Ca2Zn3S4Te (R3m)

This crystal was modelled from Mg2Zn3S4Te (R3m; itself made from ZnS by substitution) by replacing Mg by Ca.

r2SCAN: meta-GGA DFT (our DFT code), gave the structure
HSE06: hybrid DFT (VASP), at the r2SCAN geometry
PBEsol: plane-wave DFT (our DFT code), relaxed for itself

Computing times, on virtual CPUs of a shared AMD EPYC server
Method | k-points | One run
r2SCAN (our DFT code) | 7×7×7 | 2.4 min on 1 CPU
PBEsol (our DFT code) | 7×7×7 | 83 s on 1 CPU
HSE06 (VASP) | 4×4×4 | not given
HISS (our DFT code) | 4×4×4 | 94 s on 2 CPUs
One run is the wall time to compute the 10-atom cell from scratch, at fixed geometry with those k-points, plus any analysis of its bands, orbitals and charges, which differs between methods.

A machine-learned potential finds that this structure, once disturbed, distorts and gains at least 90 meV per atom. Spin-orbit coupling is left out of the properties listed below, though the crystal holds Te. The formation energy's elemental references include the S8 molecule.

The crystal is trigonal (R3m). Its primitive cell in POSCAR format:
Ca2Zn3S4Te
1.0
4.0618 0 0
-2.0309 -3.5176 0
0 2.3451 -17.7036
Ca S Zn Te
2 4 3 1
Direct
0.7433 0.4866 0.2299
0.9875 0.975 0.9625
0.0989 0.1978 0.2967
0.4886 0.9773 0.4659
0.212 0.424 0.636
0.9358 0.8716 0.8073
0.1426 0.2852 0.4278
0.5325 0.065 0.5974
0.2556 0.5113 0.7669
0.6865 0.373 0.0595

Property | Method and value
Band gap (eV) | r2SCAN gives 0.73, HSE06 gives 1.12, PBEsol gives 0.28
Formation energy (eV/atom) | r2SCAN gives −1.194, PBEsol gives −1.003
Volume per atom (Å³) | r2SCAN gives 25.29, PBEsol gives 24.58
Harmonic-mean electron mass (m_e) | r2SCAN gives 0.242
Harmonic-mean hole mass (m_e) | r2SCAN gives 0.67
Highest TO phonon at Γ (cm⁻¹) | PBEsol gives 359

In r2SCAN the gap is direct; the valence edge is mainly Te p; the conduction edge is mainly Zn s and S s.

At 0 K, PBEsol finds it unstable, with imaginary vibration at the zone centre (down to 34i cm⁻¹).